Relaxed structures: GaAlP2

The outermost plane of P on both faces of a (11-20) film of GaAlP2 was replaced by N, As or Sb. The film has 16 atoms in its cell. They relaxed, at the in-plane lattice that an earlier step gave it.

A (11-20) film of GaAlP2, about 8 Å thick ({110} on the underlying cubic axes), relaxed in PBEsol (VASP):
16
Lattice="6.6808 0 0 -2.2268 6.2986 0 0 0 18.7856" pbc="T T F"
P 5.565 0.783 6.273
P 1.135 3.932 6.301
Al -0.89 2.992 6.98
Ga 1.327 6.15 6.953
Al 6.556 0.086 8.296
Ga 2.117 3.224 8.328
P 2.115 0.86 8.468
P 4.346 4.018 8.491
P 5.459 0.869 10.294
P 1.002 4.009 10.317
Ga 3.231 0.075 10.458
Al 5.442 3.235 10.49
Ga 2.44 3.001 11.832
Al -2.004 6.141 11.806
P 2.248 0.783 12.484
P 4.451 3.932 12.512

A (11-20) film of GaAlP2, about 8 Å thick ({110} on the underlying cubic axes), with N for the outermost P, relaxed in PBEsol (VASP):
16
Lattice="6.6808 0 0 -2.2268 6.2986 0 0 0 19.239" pbc="T T F"
N 5.422 0.97 7.308
N 0.891 4.028 7.287
Ga 1.496 6.014 7.345
Al -0.666 2.832 7.36
Al 6.504 0.115 8.54
Ga 2.133 3.225 8.515
P 4.369 4.018 8.549
P 2.121 0.842 8.61
P 1.007 3.992 10.629
Ga 3.246 0.075 10.724
P 5.483 0.869 10.69
Al 5.391 3.264 10.699
Ga 2.61 2.865 11.894
N 4.308 4.12 11.931
Al -1.78 5.982 11.879
N 2.005 0.879 11.952

A (11-20) film of GaAlP2, about 8 Å thick ({110} on the underlying cubic axes), with As for the outermost P, relaxed in PBEsol (VASP):
16
Lattice="6.6808 0 0 -2.2268 6.2986 0 0 0 19.239" pbc="T T F"
As 5.597 0.764 6.352
As 1.166 3.907 6.381
Al -0.922 3.015 7.185
Ga 1.293 6.173 7.153
Al 6.558 0.086 8.518
Ga 2.119 3.221 8.553
P 2.115 0.859 8.714
P 4.344 4.021 8.737
P 5.457 0.871 10.502
P 1.002 4.008 10.525
Ga 3.232 0.071 10.686
Al 5.445 3.236 10.721
Ga 2.406 3.024 12.086
Al -2.035 6.164 12.054
As 2.279 0.758 12.858
As 4.483 3.913 12.887

A (11-20) film of GaAlP2, about 8 Å thick ({110} on the underlying cubic axes), with Sb for the outermost P, relaxed in PBEsol (VASP):
16
Lattice="6.6808 0 0 -2.2268 6.2986 0 0 0 19.239" pbc="T T F"
Sb 5.645 0.735 6.069
Sb 1.217 3.863 6.116
Ga 1.235 6.214 7.116
Al -0.989 3.061 7.165
Al 6.573 0.083 8.497
Ga 2.126 3.209 8.536
P 2.122 0.852 8.751
P 4.34 4.027 8.789
P 5.453 0.877 10.45
P 1.009 4.001 10.488
Ga 3.24 0.06 10.703
Al 5.46 3.232 10.742
Ga 2.349 3.065 12.123
Al -2.103 6.21 12.074
Sb 2.33 0.714 13.123
Sb 4.532 3.884 13.17
